Tetragonal CaLa2AlO from first principles

This crystal was derived from CaY2AlO (P4/mmm) by replacing Y by La.

Method
Structure relaxed by r2SCAN in our DFT code. Relaxed separately: the hybrid HSE06 (our DFT code).

Computing times, on virtual CPUs of a shared AMD EPYC server
Method | k-points | One run
r2SCAN (our DFT code) | 8×8×8 | 44 s on 1 CPU
LAK (VASP) | 8×8×8 | not given
SCAN+rVV10 (VASP) | 8×8×8 | not given
HSE06 (our DFT code) | 7×7×7 | 26 s on 4 CPUs
HSE12s (our DFT code) | 7×7×7 | 33 s on 4 CPUs
One run is the wall time to compute the 5-atom cell from scratch, at fixed geometry with those k-points, plus any analysis of its bands, orbitals and charges, which differs between methods.

The plasma energy is the unscreened one, from the bands' slopes on the Fermi surface, which was sampled on a fine grid of its own, and not on the k-mesh. It is not the plasmon's energy, which is shifted by transitions between bands. Among metals that have been measured, Drude fits to optical data mostly come within 10% of such values for simple and noble metals. They are up to about 40% lower for transition metals and their compounds, and lower still for strongly correlated ones. The mean over directions is a root mean square. The resistivity is only the part that phonons cause in a perfect, ordered crystal, by the Boltzmann equation with harmonic phonons and no thermal expansion. In tests, half of 74 compounds measured 1.1 to 2 times r2SCAN's value, or 1.2 to 2.1 times PBEsol's, in part from their defects. A quarter measured more, carbides often several times as much, and a few about a third less than was computed. Oxides are less sure: in IrO₂, both functionals give only about a quarter of a clean crystal's value. The mean over directions is the inverse of the mean conductivity, and is near a polycrystal's value. HSE06 tends to make a metal's bands too wide and its moments too large, so a GGA is often nearer to measurement.

Properties
Formation energy (eV/atom): r2SCAN gives −1.441, HSE06 gives −1.366
Volume per atom (Å³): r2SCAN gives 24.58, HSE06 gives 24.56
Resistivity from phonons at 300 K (mean over directions), in μΩ cm: r2SCAN gives 37.6
Drude plasma energy (mean over directions), in eV: r2SCAN gives 3.07

It has no band gap in r2SCAN, and the states at the Fermi level are mainly La d. It has none in HSE06 or HSE12s either.

Stability
At 0 K, r2SCAN finds no imaginary vibration in a supercell of 135 atoms, though the machine-learned potential SevenNet-0 finds it unstable, with imaginary vibration at the zone centre (down to 62i cm⁻¹).

Structure
data_CaLa2AlO
_symmetry_space_group_name_H-M 'P4/mmm'
_symmetry_Int_Tables_number 123
_cell_length_a 5.065
_cell_length_b 5.065
_cell_length_c 4.791
_cell_angle_alpha 90
_cell_angle_beta 90
_cell_angle_gamma 90
loop_
_atom_site_label
_atom_site_fract_x
_atom_site_fract_y
_atom_site_fract_z
O1 0 0 0.5
Al1 0.5 0.5 0
Ca1 0 0 0
La1 0 0.5 0.5